Relaxed structures: In2PSb

In In2PSb, every P atom was replaced by N or As. Each began in the structure of In2PSb, and the atoms and the lattice relaxed within its symmetry.

In2NSb (P3m1), unstable to distortion according to a learned potential, relaxed in PBE (VASP):
{"group": "P3m1", "cell": {"a": 3.997, "c": 7.201}, "sites": [["In", "1b", "1/3", "2/3", 0.9386], ["In", "1c", "2/3", "1/3", 0.5688], ["N", "1b", "1/3", "2/3", 0.6367], ["Sb", "1c", "2/3", "1/3", 0.1558]]}

In2AsSb (P3m1), held on the lattice of In2PSb, relaxed in PBE (VASP):
{"group": "P3m1", "cell": {"a": 4.439, "c": 7.329}, "sites": [["As", "1b", "1/3", "2/3", 0.6361], ["In", "1b", "1/3", "2/3", 0.9968], ["In", "1c", "2/3", "1/3", 0.5262], ["Sb", "1c", "2/3", "1/3", 0.1409]]}
